Computed properties of K6MgTe4 (P63mc)

K6MgTe4 was built from K6CdO4 (P63mc) by replacing O by Te, then replacing Cd by Mg.

VASP relaxed the cell in PBE, with PBE PAW potentials (Mg, K_sv, Te), a 450 eV cutoff, Gaussian smearing of 0.02 eV. That geometry also served for the hybrid HSE06@PBE (GPAW). A copy was also relaxed with the machine-learned potential PET-MAD-S 1.6.

Computing times, on virtual CPUs of a shared server
Method | k-points | One run
PBE (VASP) | 2×2×3 | not given
HSE06@PBE (GPAW) | 1×1×2 | 74 s on 8 CPUs
PET-MAD-S 1.6 | n/a | under 1 s on 1 CPU
One run is the wall time to compute the 22-atom cell from scratch, at fixed geometry with those k-points, plus any analysis of its bands, orbitals and charges, which differs between methods.

Spin-orbit coupling is left out of the properties listed below, though the crystal holds Te.

Property | Method and value
Band gap (eV) | PBE gives 1.96, HSE06@PBE gives 2.65
Formation energy (eV/atom) | PBE gives −1.053, PET-MAD-S 1.6 gives −1.291
Volume per atom (Å³) | PBE gives 41.41, PET-MAD-S 1.6 gives 40.15
Bulk modulus (GPa) | PET-MAD-S 1.6 gives 16
Harmonic-mean electron mass (m_e) | PBE gives 0.269
Harmonic-mean hole mass (m_e) | PBE gives 0.85

In PBE the gap is direct; the valence edge is mainly Te p; the conduction edge is mainly Te s and K s.

At 0 K, PET-MAD-S 1.6 finds no imaginary vibration in a supercell of 44 atoms.

{"space_group": "P63mc (No. 186)", "abc_angstrom": [11.104, 11.104, 8.532], "angles": [90, 90, 120], "sites": [["Te", "6c", 0.1924, 0.3848, 0.3623], ["Te", "2b", 0.6667, 0.3333, 0.4251], ["K", "6c", 0.527, 0.054, 0.143], ["K", "6c", 0.2968, 0.1484, 0.4638], ["Mg", "2b", 0.3333, 0.6667, 0.26]]}